Crystal record: Sm2Cr3Sn4 (Cmce)

The starting structure is that of Ho2Al3Ge4 (Cmce), with Ho replaced by Sm, Al replaced by Cr, and Ge replaced by Sn.

Method
VASP relaxed the atoms and the lattice in PBE, with PBE PAW potentials (Cr_pv, Sn_d, Sm_3), a 520 eV cutoff, Gaussian smearing of 0.1 eV and 5×5×3 k-points along the computed cell's own vectors. The spins are collinear and spin–orbit coupling is left out, so no moment has an orbital part. An atom's moment is the part within a sphere round it, so the atoms' moments needn't add up to the cell's. In a test, such moments on V to Ni lay typically 0.2 to 0.4 μB from measured ordered moments. In a test, a search of spin orders like the one below ended with antiparallel spins for three in four known antiferromagnets, and with parallel ones for seven in eight ferromagnets.

Computing times, on virtual CPUs of a shared Intel Xeon server
Method | k-points | Work | Runs | Total CPU time
PBE (VASP) | 5×5×3 | 1 cell of 18 atoms, relaxed | 5 | 5.3 h
A total includes any relaxation, mostly from another method's geometry, and further runs for band edges, spin states, other properties or references, whose cells and meshes can differ.

The 4f electrons of Sm are frozen in the core, as in Sm³⁺, so no computed moment includes theirs. By Hund's rules the free ion has 0.71 μB, from spin and orbit together, and a crystal's field can lower that. The PBE formation energy is against the pure elements, each relaxed by the same method, and has no fitted corrections. In a test on known compounds, such values lay typically 0.05 eV per atom from measured enthalpies, and over 0.18 in one case of ten. It doesn't show whether the crystal is stable against other compounds.

Structure
The crystal is orthorhombic, Cmce (No. 64), with a = 6.244 Å, b = 15.990 Å, c = 8.197 Å. These and the sites are of the conventional cell, and the computed one has 18 atoms.

Element | Site | Position | Spin moment in PBE, without the 4f electrons of Sm (μB)
Cr | 4a | 0, 0, 0 | 3.07
Cr | 8e | 1/4, 0.2205, 1/4 | 3.25
Sn | 8e | 1/4, 0.0487, 1/4 | −0.06
Sn | 8f | 0, 0.3163, 0.4617 | −0.14
Sm | 8f | 0, 0.3856, 0.0877 | −0.04

Results
Net spin moment of the 18-atom cell, without the 4f electrons of Sm: PBE gives 19.82 μB
Formation energy: PBE gives −0.170 eV/atom
Volume: PBE gives 22.73 Å³ per atom

In PBE the state given has parallel spins, and no gap or one of under 0.1 eV. Its spins started with sizes of 3 μB on Cr. The crystal was first relaxed from a start with parallel spins, and two other patterns of signs were then tried at that geometry. The first state is the one given. The nearest other had antiparallel spins that cancel, and lay 12 meV per atom of Cr above it. An order that wasn't tried may lie lower. The relaxation kept the symmetry of the atoms and their starting spins. Any distortions of under 0.02 Å were then averaged out.